Relaxed structures: Cd2SSe

In Cd2SSe, every Cd atom was replaced by Mg, Cu or Hg. Each began in the structure of Cd2SSe, and the atoms and the lattice relaxed within its symmetry.

Cu2SSe (R3m), relaxed in PBEsol (VASP):
{"group": "R3m", "cell": {"a": 3.713, "c": 18.319}, "sites": [["Cu", "3a", 0, 0, 0.507], ["Cu", "3a", 0, 0, 0.9933], ["S", "3a", 0, 0, 0.627], ["Se", "3a", 0, 0, 0.1226]]}
